Relaxed structures: Fe6BGe2

In Fe6BGe2, a fraction x of the Ge atoms was replaced by Si. Every composition used one cell of 9 atoms with 2 of these sites, and the atoms and the lattice relaxed.

Fe6BGe2 (P-62m), spin-polarized, relaxed in WC (GPAW):
{"group": "P-62m", "cell": {"a": 6.255, "c": 2.96}, "sites": [["B", "1b", 0, 0, 0.5], ["Fe", "3f", 0, 0.7621, 0], ["Fe", "3g", 0, 0.3759, 0.5], ["Ge", "2c", "1/3", "2/3", 0]]}

Fe6BSiGe (P-6), spin-polarized, relaxed in WC (GPAW):
{"group": "P-6", "cell": {"a": 6.197, "c": 2.933}, "sites": [["B", "1b", 0, 0, 0.5], ["Fe", "3j", 0.2413, 0.2402, 0], ["Fe", "3k", 0.3875, 0.0122, 0.5], ["Ge", "1c", "1/3", "2/3", 0], ["Si", "1e", "2/3", "1/3", 0]]}
